Relaxed structures: FePd6Al

In FePd6Al, one Al atom in 4 was replaced by Tl or Pb. All runs used one cell of 32 atoms, in which the atoms and the lattice relaxed.

Tl substituting for Al in FePd6Al (P4/mmm), 1 in 4, spin-polarized, relaxed in r2SCAN:
{"group": "I4/mmm", "cell": {"a": 7.771, "c": 15.588}, "sites": [["Al", "2a", 0, 0, 0], ["Al", "4e", 0, 0, 0.251], ["Fe", "4c", 0, 0.5, 0], ["Fe", "4d", 0, 0.5, 0.25], ["Pd", "8f", 0.25, 0.25, 0.25], ["Pd", "8h", 0.2408, 0.2408, 0], ["Pd", "16n", 0, 0.2486, 0.1272], ["Pd", "16n", 0, 0.2568, 0.3728], ["Tl", "2b", 0, 0, 0.5]]}

Tl substituting for Al in FePd6Al (P4/mmm), 1 in 4, spin-polarized, relaxed in PBEsol:
{"group": "I4/mmm", "cell": {"a": 7.709, "c": 15.46}, "sites": [["Al", "2a", 0, 0, 0], ["Al", "4e", 0, 0, 0.2511], ["Fe", "4c", 0, 0.5, 0], ["Fe", "4d", 0, 0.5, 0.25], ["Pd", "8f", 0.25, 0.25, 0.25], ["Pd", "8h", 0.2418, 0.2418, 0], ["Pd", "16n", 0, 0.2495, 0.1268], ["Pd", "16n", 0, 0.2571, 0.373], ["Tl", "2b", 0, 0, 0.5]]}

Pb substituting for Al in FePd6Al (P4/mmm), 1 in 4, spin-polarized, relaxed in r2SCAN:
{"group": "I4/mmm", "cell": {"a": 7.777, "c": 15.608}, "sites": [["Al", "2a", 0, 0, 0], ["Al", "4e", 0, 0, 0.2501], ["Fe", "4c", 0, 0.5, 0], ["Fe", "4d", 0, 0.5, 0.25], ["Pb", "2b", 0, 0, 0.5], ["Pd", "8f", 0.25, 0.25, 0.25], ["Pd", "8h", 0.2404, 0.2404, 0], ["Pd", "16n", 0, 0.2487, 0.1272], ["Pd", "16n", 0, 0.2569, 0.3726]]}

Pb substituting for Al in FePd6Al (P4/mmm), 1 in 4, spin-polarized, relaxed in PBEsol:
{"group": "I4/mmm", "cell": {"a": 7.716, "c": 15.482}, "sites": [["Al", "2a", 0, 0, 0], ["Al", "4e", 0, 0, 0.2504], ["Fe", "4c", 0, 0.5, 0], ["Fe", "4d", 0, 0.5, 0.25], ["Pb", "2b", 0, 0, 0.5], ["Pd", "8f", 0.25, 0.25, 0.25], ["Pd", "8h", 0.2413, 0.2413, 0], ["Pd", "16n", 0, 0.2496, 0.1269], ["Pd", "16n", 0, 0.2572, 0.3728]]}
